Relaxed structures: CaPtAs

Films of CaPtAs with (110) faces were cut to different thicknesses. Each has the bulk's composition, and bare surfaces. Indices refer to the conventional cell of the ordered crystal (Pmc21). The in-plane lattice was held at the bulk's, and all atoms relaxed.

The (110) surface of CaPtAs (Pmc21), 3.9 Å film, relaxed in r2SCAN:
12
Lattice="6.7093 0 0 0 9.7216 0 0 0 16.0209" pbc="T T F"
Ca 5.54 6.947 6.2
As 2.655 5.951 6.969
As 2.362 0.433 7.418
Pt 1.214 8.005 7.524
Ca 6.109 0.767 7.953
Pt 0.569 5.274 7.98
Pt 3.924 8.422 8.04
Ca 2.754 3.207 8.068
Pt 4.569 5.691 8.497
As 5.717 3.541 8.603
As 6.009 7.744 9.052
Ca 2.185 6.749 9.821

The (110) surface of CaPtAs (Pmc21), 3.9 Å film, relaxed in PBEsol:
12
Lattice="6.647 0 0 0 9.6714 0 0 0 16.0209" pbc="T T F"
Ca 5.493 6.935 6.209
As 2.637 5.936 6.953
As 2.351 0.443 7.425
Pt 1.204 7.974 7.524
Ca 6.034 0.747 7.954
Pt 0.559 5.261 7.97
Ca 2.711 3.206 8.067
Pt 3.883 8.363 8.051
Pt 4.527 5.651 8.497
As 5.674 3.51 8.596
As 5.96 7.689 9.067
Ca 2.17 6.69 9.812

The (110) surface of CaPtAs (Pmc21), 7.8 Å film, relaxed in r2SCAN:
24
Lattice="6.7093 0 0 0 9.7216 0 0 0 19.921" pbc="T T F"
Ca 0.028 4.804 6.746
As 5.002 6.967 6.769
As 1.968 0.077 6.897
Pt 4.209 9.113 7.293
Pt 0.327 8.002 7.473
Ca 3.324 2.399 7.899
Pt 3.96 5.31 8.267
As 1.874 6.391 8.392
Ca 6.493 0.864 8.684
As 5.6 3.691 9.229
Pt 1.377 4.129 9.163
Ca 2.737 8.881 9.856
Ca 6.092 6.802 10.065
As 2.246 2.27 10.692
Pt 4.731 1.832 10.758
Ca 3.139 5.097 11.237
As 5.229 9.292 11.529
Pt 0.605 0.651 11.654
Ca 6.678 3.562 12.022
Pt 3.682 7.681 12.448
Pt 0.854 6.57 12.628
As 5.322 5.884 13.024
Ca 3.382 1.157 13.175
As 1.647 8.715 13.152

The (110) surface of CaPtAs (Pmc21), 7.8 Å film, relaxed in PBEsol:
24
Lattice="6.647 0 0 0 9.6714 0 0 0 19.921" pbc="T T F"
As 4.908 6.898 6.697
Ca 0.041 4.78 6.758
As 1.99 9.648 6.965
Pt 0.284 7.946 7.476
Pt 4.218 9.004 7.475
Ca 3.317 2.327 7.91
Pt 3.908 5.222 8.2
As 1.865 6.368 8.399
Ca 6.469 0.878 8.724
Pt 1.371 4.092 9.142
As 5.544 3.684 9.252
Ca 2.64 8.814 9.949
Ca 5.963 6.787 9.972
As 2.221 2.246 10.669
Pt 4.694 1.838 10.779
Ca 3.146 5.053 11.197
As 5.189 9.234 11.522
Pt 0.584 0.708 11.721
Ca 6.64 3.603 12.011
Pt 0.894 6.598 12.446
Pt 3.608 7.655 12.445
As 5.314 5.954 12.956
Ca 3.365 1.15 13.163
As 1.584 8.704 13.224

The (110) surface of CaPtAs (Pmc21), 11.7 Å film, relaxed in r2SCAN:
36
Lattice="6.7093 0 0 0 9.7216 0 0 0 23.8211" pbc="T T F"
As 1.97 0.208 6.623
Ca 6.385 4.712 6.793
Pt 4.254 9.324 7.024
As 5.047 7.105 7.095
Pt 0.443 8.156 7.546
As 1.79 6.159 7.864
Ca 3.259 2.518 7.962
Ca 6.528 1.018 8.57
Pt 3.919 5.484 8.607
Pt 1.378 4.235 9.323
As 5.587 3.76 9.421
Ca 2.869 8.709 9.41
Ca 6.331 6.812 10.204
As 2.167 2.12 10.612
Pt 4.669 1.814 10.747
Pt 0.436 0.488 11.355
Ca 3.421 4.643 11.504
As 4.957 9.285 11.472
Ca 0.067 3.305 12.317
As 1.602 8.385 12.35
Pt 3.79 7.46 12.466
Pt 1.315 6.134 13.074
As 5.521 5.828 13.209
Ca 2.977 1.136 13.618
As 2.232 4.188 14.4
Ca 6.224 8.961 14.411
Pt 4.733 3.713 14.498
Pt 0.565 2.464 15.215
Ca 3.174 6.93 15.251
Ca 6.614 5.43 15.859
As 5.145 1.789 15.957
Pt 3.798 9.513 16.275
As 1.693 0.843 16.726
Pt 0.9 8.345 16.797
Ca 3.03 3.236 17.029
As 5.325 7.74 17.198

The (110) surface of CaPtAs (Pmc21), 11.7 Å film, relaxed in PBEsol:
36
Lattice="6.647 0 0 0 9.6714 0 0 0 23.8211" pbc="T T F"
As 1.972 0.165 6.661
Ca 6.332 4.646 6.835
As 4.98 7.027 7.078
Pt 4.255 9.267 7.077
Pt 0.402 8.133 7.58
As 1.757 6.143 7.884
Ca 3.246 2.497 7.971
Ca 6.484 1.037 8.592
Pt 3.879 5.43 8.614
Pt 1.368 4.203 9.333
Ca 2.834 8.659 9.428
As 5.536 3.742 9.46
Ca 6.264 6.766 10.211
As 2.147 2.113 10.608
Pt 4.622 1.805 10.759
Pt 0.433 0.5 11.364
Ca 3.389 4.617 11.504
As 4.907 9.222 11.457
Ca 0.066 3.29 12.317
As 1.583 8.356 12.364
Pt 3.756 7.407 12.457
Pt 1.299 6.102 13.063
As 5.47 5.794 13.213
Ca 2.94 1.141 13.61
As 2.212 4.165 14.361
Ca 6.158 8.92 14.393
Pt 4.691 3.704 14.488
Pt 0.555 2.477 15.207
Ca 3.16 6.87 15.229
As 5.08 1.764 15.937
Ca 6.569 5.41 15.85
Pt 3.725 9.445 16.241
As 1.656 0.88 16.743
Pt 0.932 8.311 16.744
Ca 3.008 3.261 16.986
As 5.296 7.742 17.161
